Computed properties of InGa3Al4Sb8 (C2)

InGa3Al4Sb8 was built from InGa3Al4As8 (C2; itself made from AlAs by substitution) by replacing As by Sb.

We optimised the atoms and lattice with plane-wave HSE06 in VASP, keeping the symmetry. For comparison we relaxed it with r2SCAN (VASP) and the machine-learned potential PET-OMAD-S.

Computing times, on virtual CPUs of a shared Intel Xeon server
Method | k-points | One run
HSE06 (VASP) | 2×2×2 | 6.2 min on 16 CPUs
r2SCAN (VASP) | 4×4×5 | 3.5 min on 12 CPUs
MVS (VASP) | 4×4×5 | 4.4 min on 6 CPUs
B1WC (VASP) | 2×2×3 | 4.3 min on 16 CPUs
PET-OMAD-S | n/a | under 1 s on 1 CPU
One run is the wall time to compute the 16-atom cell from scratch, at fixed geometry with those k-points, plus any analysis of its bands, orbitals and charges, which differs between methods. Semilocal runs correct the energies, forces and stresses of HSE06 (VASP) for a coarse k-mesh, and a single run's time leaves them out.

Spin-orbit coupling is left out of the properties listed below, though the crystal holds Sb. The HSE06 k-mesh is coarse, which can put its gap about 0.05 eV off.

data_InGa3Al4Sb8
_symmetry_space_group_name_H-M 'C2'
_symmetry_Int_Tables_number 5
_cell_length_a 12.402
_cell_length_b 12.411
_cell_length_c 8.772
_cell_angle_alpha 90
_cell_angle_beta 134.94
_cell_angle_gamma 90
loop_
_atom_site_label
_atom_site_fract_x
_atom_site_fract_y
_atom_site_fract_z
Al1 0 0.9996 0
Al2 0.2503 0.25 0.5008
Al3 0 0.4997 0.5
Ga1 0.2502 0.25 0.0002
Ga2 0 0.5001 0
Sb1 0.2501 0.8748 0.2495
Sb2 0.0002 0.1293 0.7585
Sb3 0.4995 0.1249 0.2492
Sb4 0.2419 0.3712 0.2418
In1 0 0.0003 0.5

Property | HSE06 | r2SCAN | PET-OMAD-S
Band gap (eV) | 1.00 | 0.63 | n/a
Formation energy (eV/atom) | −0.256 | −0.236 | −0.106
Volume per atom (Å³) | 29.87 | 29.97 | 29.57
Bulk modulus (GPa) | n/a | n/a | 49
Harmonic-mean electron mass (m_e) | n/a | 0.144 | n/a

In HSE06 the gap is direct; the valence edge is mainly Sb p; the conduction edge is mainly Ga s and Sb s. MVS in the program VASP disagrees on the band gap, giving 1.37 eV. Local-orbital LDA in the program SIESTA disagrees on the band gap, giving 0.28 eV.

At 0 K, PET-OMAD-S finds no imaginary vibration at the zone centre.